Relaxed structures: RhAl

In RhAl, a fraction x of the Al atoms was replaced by Ga. Every composition used one cell of 16 atoms with 8 of these sites, and the atoms and the lattice relaxed.

Rh8Al5Ga3 (P1), relaxed in PBEsol:
16
Lattice="4.7821 -0.0001 4.7836 -0.0048 4.7904 4.7883 -4.7892 0.0024 4.7906" pbc="T T T"
Ga -0.46 0.445 2.84
Rh -1.902 1.9 4.296
Ga 0.453 2.839 4.348
Rh -4.284 0.511 5.301
Rh 0.498 0.495 5.292
Al 1.949 1.948 6.732
Al -2.839 1.954 6.731
Rh -0.503 2.9 6.68
Ga -0.459 0.455 7.627
Rh -2.905 4.289 7.678
Rh 1.881 4.286 7.676
Rh -1.895 1.896 9.08
Al 0.448 2.841 9.131
Al -1.959 4.342 10.019
Al 2.821 4.34 10.019
Rh -0.511 2.906 11.456

Rh2AlGa (P21), relaxed in r2SCAN:
{"group": "P2_1", "cell": {"a": 4.802, "b": 4.808, "c": 4.804, "beta": 90.17}, "sites": [["Al", "2a", 0.4094, 0.9066, 0.6563], ["Ga", "2a", 0.0964, 0.0929, 0.1586], ["Rh", "2a", 0.1052, 0.6056, 0.3568], ["Rh", "2a", 0.3943, 0.3949, 0.8533]]}

Rh2AlGa (P21), relaxed in PBEsol:
{"group": "P2_1", "cell": {"a": 4.787, "b": 4.794, "c": 4.79, "beta": 90.09}, "sites": [["Al", "2a", 0.4086, 0.9063, 0.6568], ["Ga", "2a", 0.096, 0.093, 0.1579], ["Rh", "2a", 0.1051, 0.6054, 0.3564], ["Rh", "2a", 0.3946, 0.3952, 0.8531]]}

Rh8AlGa7 (R3), relaxed in PBEsol:
{"group": "R3", "cell": {"a": 6.79, "c": 16.622}, "sites": [["Al", "3a", 0, 0, 0.7964], ["Ga", "3a", 0, 0, 0.2962], ["Ga", "9b", 0.0418, 0.7698, 0.0682], ["Ga", "9b", 0.0429, 0.7708, 0.5677], ["Rh", "3a", 0, 0, 0.447], ["Rh", "3a", 0, 0, 0.9472], ["Rh", "9b", 0.0959, 0.4023, 0.8507], ["Rh", "9b", 0.096, 0.4039, 0.3511]]}
